Relaxed structures: Ta4N5

Biaxial strain was applied to Ta4N5 in the (100) plane. Positive strain is tensile. The atoms and the rest of the lattice relaxed, so that the only stress is the imposed one.

Ta4N5 (I4/m), -1% biaxial strain in the (100) plane, relaxed in r2SCAN (VASP):
{"group": "C2/m", "cell": {"a": 9.679, "b": 4.229, "c": 6.807, "beta": 134.4}, "sites": [["N", "2a", 0, 0, 0], ["N", "4i", 0.0911, 0.5, 0.3986], ["N", "4i", 0.1905, 0, 0.7826], ["Ta", "4i", 0.1055, 0, 0.3882], ["Ta", "4i", 0.2178, 0.5, 0.8227]]}

Ta4N5 (I4/m), -1% biaxial strain in the (100) plane, relaxed in PBEsol (VASP):
{"group": "C2/m", "cell": {"a": 9.609, "b": 4.217, "c": 6.762, "beta": 134.39}, "sites": [["N", "2a", 0, 0, 0], ["N", "4i", 0.0913, 0.5, 0.3963], ["N", "4i", 0.1935, 0, 0.7855], ["Ta", "4i", 0.1047, 0, 0.389], ["Ta", "4i", 0.216, 0.5, 0.8206]]}

Ta4N5 (I4/m), -2% biaxial strain in the (100) plane, relaxed in r2SCAN (VASP):
{"group": "C2/m", "cell": {"a": 9.638, "b": 4.186, "c": 6.738, "beta": 133.77}, "sites": [["N", "2a", 0, 0, 0], ["N", "4i", 0.0902, 0.5, 0.3965], ["N", "4i", 0.1893, 0, 0.7823], ["Ta", "4i", 0.106, 0, 0.3889], ["Ta", "4i", 0.2185, 0.5, 0.8227]]}

Ta4N5 (I4/m), -2% biaxial strain in the (100) plane, relaxed in PBEsol (VASP):
{"group": "C2/m", "cell": {"a": 9.559, "b": 4.174, "c": 6.694, "beta": 133.75}, "sites": [["N", "2a", 0, 0, 0], ["N", "4i", 0.0908, 0.5, 0.3946], ["N", "4i", 0.193, 0, 0.7853], ["Ta", "4i", 0.1047, 0, 0.389], ["Ta", "4i", 0.2163, 0.5, 0.8206]]}

Ta4N5 (I4/m), -3% biaxial strain in the (100) plane, relaxed in r2SCAN (VASP):
{"group": "C2/m", "cell": {"a": 9.606, "b": 4.144, "c": 6.669, "beta": 133.1}, "sites": [["N", "2a", 0, 0, 0], ["N", "4i", 0.0891, 0.5, 0.3941], ["N", "4i", 0.1871, 0, 0.7813], ["Ta", "4i", 0.1068, 0, 0.3899], ["Ta", "4i", 0.2196, 0.5, 0.8226]]}

Ta4N5 (I4/m), -3% biaxial strain in the (100) plane, relaxed in PBEsol (VASP):
{"group": "C2/m", "cell": {"a": 9.513, "b": 4.131, "c": 6.625, "beta": 133.06}, "sites": [["N", "2a", 0, 0, 0], ["N", "4i", 0.0901, 0.5, 0.3928], ["N", "4i", 0.1918, 0, 0.7849], ["Ta", "4i", 0.1048, 0, 0.3892], ["Ta", "4i", 0.2169, 0.5, 0.8206]]}

Ta4N5 (I4/m), -3% biaxial strain in the (100) plane, other dimensions held, relaxed in r2SCAN (VASP):
{"group": "C2/m", "cell": {"a": 9.579, "b": 4.144, "c": 6.669, "beta": 134.13}, "sites": [["N", "2a", 0, 0, 0], ["N", "4i", 0.0887, 0.5, 0.3921], ["N", "4i", 0.1908, 0, 0.7839], ["Ta", "4i", 0.1066, 0, 0.3904], ["Ta", "4i", 0.2181, 0.5, 0.8213]]}

Ta4N5 (I4/m), -3% biaxial strain in the (100) plane, other dimensions held, relaxed in PBEsol (VASP):
{"group": "C2/m", "cell": {"a": 9.516, "b": 4.131, "c": 6.626, "beta": 134.13}, "sites": [["N", "2a", 0, 0, 0], ["N", "4i", 0.0892, 0.5, 0.3898], ["N", "4i", 0.1944, 0, 0.7872], ["Ta", "4i", 0.1053, 0, 0.3906], ["Ta", "4i", 0.2161, 0.5, 0.8191]]}
